Ca4Fe7Ni2O17 (P1)

The starting structure is that of Ca4Fe9O17 (C2), with the Fe on one of its sites replaced by Ni.

Method
VASP relaxed the atoms and the lattice in PBE+U, with PBE PAW potentials (O, Ca_pv, Fe_pv, Ni_pv), a 520 eV cutoff, Gaussian smearing of 0.05 eV, U = 5.3 eV on Fe d, U = 6.2 eV on Ni d and 4×4×2 k-points along the computed cell's own vectors. r2SCAN was run once at that geometry, with no U, from the same starting spins. The spins are collinear and spin–orbit coupling is left out, so no moment has an orbital part. An atom's moment is the part within a sphere round it, so the atoms' moments needn't add up to the cell's. In a test, such moments on V to Ni lay typically 0.2 to 0.4 μB from measured ordered moments. In a test, a search of spin orders like the one below ended with antiparallel spins for three in four known antiferromagnets, and with parallel ones for seven in eight ferromagnets.

Computing times, on virtual CPUs of a shared Intel Xeon server
Method | k-points | Work | Runs | Total CPU time
PBE+U (VASP) | 4×4×2 | 1 cell of 30 atoms, relaxed | 16 | 25 h
r2SCAN (VASP) | 4×4×2 | 1 cell of 30 atoms, fixed geometry | 1 | 3.2 h
A total includes any relaxation, mostly from another method's geometry, and further runs for band edges, spin states, other properties or references, whose cells and meshes can differ.

The relaxed crystal lies within 0.1 Å of the higher symmetry C2. In a test of crystals so near a higher symmetry, about one in twenty had stopped over 1 meV per atom short of its minimum. In a metal, r2SCAN tends to overstate moments. The PBE+U formation energy is against the pure elements, each relaxed by the same method but with no U on Fe or Ni. It includes the fitted corrections of Wang et al. (2021) that the Materials Project uses: −0.687 eV for each O, −2.256 eV for each Fe and −2.541 eV for each Ni. In a test on known compounds, such values lay typically 0.05 eV per atom from measured enthalpies, and over 0.18 in one case of ten. It doesn't show whether the crystal is stable against other compounds.

Structure
The crystal is triclinic (P1). Its 30-atom cell in fractional coordinates:
a, b, c = 6.027, 6.029, 11.499 Å; α, β, γ = 97.92°, 97.9°, 60.18°
O 0.8325 0.8257 0.9786
O 0.1705 0.1729 0.0214
O 0.8378 0.1448 0.8289
O 0.8542 0.1622 0.1711
O 0.1434 0.4283 0.8254
O 0.573 0.8564 0.1725
O 0.4261 0.8394 0.8285
O 0.1629 0.5717 0.1737
O 0.4968 0.5003 0
O 0.5999 0.0992 0.5943
O 0.9011 0.4005 0.4057
O 0.1005 0.614 0.5956
O 0.3868 0.8996 0.404
O 0.9044 0.905 0.3982
O 0.0959 0.0953 0.6017
O 0.4109 0.3972 0.4022
O 0.6027 0.59 0.5982
Ca 0.4551 0.4549 0.7429
Ca 0.5446 0.545 0.257
Ca 0.2101 0.2101 0.252
Ca 0.7907 0.789 0.748
Fe 0.4997 0.8352 0.0003
Fe 0.1636 0.4997 0.9998
Fe 0.8346 0.1649 0
Fe 0.1259 0.1252 0.7704
Fe 0.874 0.8744 0.2296
Fe 0.2538 0.7466 0.5
Fe 0.7501 0.2503 0.5001
Ni 0.7475 0.7526 0.4936
Ni 0.2479 0.2528 0.5063

Spin moments in μB, in the same order of atoms:
PBE+U: 0.07 0.07 −0.03 −0.03 −0.20 −0.03 −0.03 −0.20 0.07 0.02 0.02 0.04 0.04 0.02 0.02 0.19 0.19 0.00 0.00 0.01 0.01 4.24 −4.23 4.24 −4.18 −4.18 4.22 4.23 1.69 1.69
r2SCAN: 0.10 0.09 −0.04 −0.04 −0.25 −0.04 −0.04 −0.25 0.10 0.11 0.11 0.14 0.14 0.05 0.05 0.28 0.29 0.00 0.00 0.01 0.01 4.00 −3.98 3.99 −3.92 −3.92 3.99 4.03 1.46 1.46

Results
Property | Method and value
Net spin moment of the 30-atom cell | PBE+U gives 8.00 μB, r2SCAN gives 7.99 μB
Formation energy | PBE+U gives −2.083 eV/atom
Volume | PBE+U gives 11.93 Å³ per atom

In PBE+U the state given has antiparallel spins that don't cancel, and no gap or one of under 0.1 eV. Its spins started with sizes of 5 μB on Fe and 1 μB on Ni. The crystal was first relaxed from a start with parallel spins, and two other patterns of signs were then tried at that geometry. The lower lay 99 meV per atom of Fe or Ni below the first state, so it was relaxed in its turn and is the one given. The first had parallel spins, with a net moment of 38.00 μB for this cell. An order that wasn't tried may lie lower. The relaxation kept the symmetry of the atoms and their starting spins. Any distortions of under 0.02 Å were then averaged out. The crystal started in the space group C2 and ended in P1. That change may belong to this one state at 0 K, and need not be seen in a sample.